Orthorhombic Ge2Sn3O10 from first principles

Ge2Sn3O10 was built from Ti2Sn3O10 (Cmm2) by rearranging the Ti and Sn atoms into a pattern of space group Cmmm, then replacing Ti by Ge.

Method
The geometry is from PBE (420 eV cutoff) under symmetry constraints. Single-point runs followed with the hybrid HSE06. Values from the machine-learned potential MACE-MPA-0 follow a separate relaxation.

Computing times, on virtual CPUs of a shared Intel Xeon (Granite Rapids) server
Method | k-points | One run
PBE | 4×4×1 | 79 s on 1 CPU
r2SCAN | 4×4×1 | 54 s on 1 CPU
HSE06 | 2×2×1 | 2.6 min on 1 CPU
MACE-MPA-0 | n/a | 1 s on 1 CPU
One run is the wall time to compute the 30-atom cell from scratch, at fixed geometry with those k-points, plus any analysis of its bands, orbitals and charges, which differs between methods.

Structure
{"space_group": "Cmmm (No. 65)", "abc_angstrom": [6.619, 6.662, 15.516], "angles": [90, 90, 90], "sites": [["O", "8n", 0, 0.3126, 0.2912], ["O", "8n", 0, 0.3177, 0.0978], ["O", "4j", 0, 0.2932, 0.5], ["O", "8o", 0.2069, 0, 0.1985], ["O", "4g", 0.2063, 0, 0], ["O", "8o", 0.1876, 0, 0.4055], ["Ge", "4l", 0, 0.5, 0.1948], ["Sn", "4l", 0, 0.5, 0.3987], ["Sn", "4k", 0, 0, 0.0995], ["Ge", "2b", 0, 0.5, 0], ["Ge", "2d", 0, 0, 0.5], ["Sn", "4k", 0, 0, 0.299]]}

Properties
Band gap (eV): PBE gives 0.68, HSE06 gives 2.45
Formation energy (eV/atom): PBE gives −1.568, MACE-MPA-0 gives −1.777
Volume per atom (Å³): PBE gives 11.40, MACE-MPA-0 gives 11.38
Bulk modulus (GPa): PBE gives 183, MACE-MPA-0 gives 186

In PBE the gap is direct; the valence edge is mainly O p; the conduction edge is mainly Sn s, O s and Ge s.

Experiment
The measured band gap is 3.95 eV (Takane et al., 2022; on samples of about this composition whose sites are disordered), while HSE06 gives 2.45 eV.

Stability
At 0 K, PBE finds no imaginary vibration at the zone centre.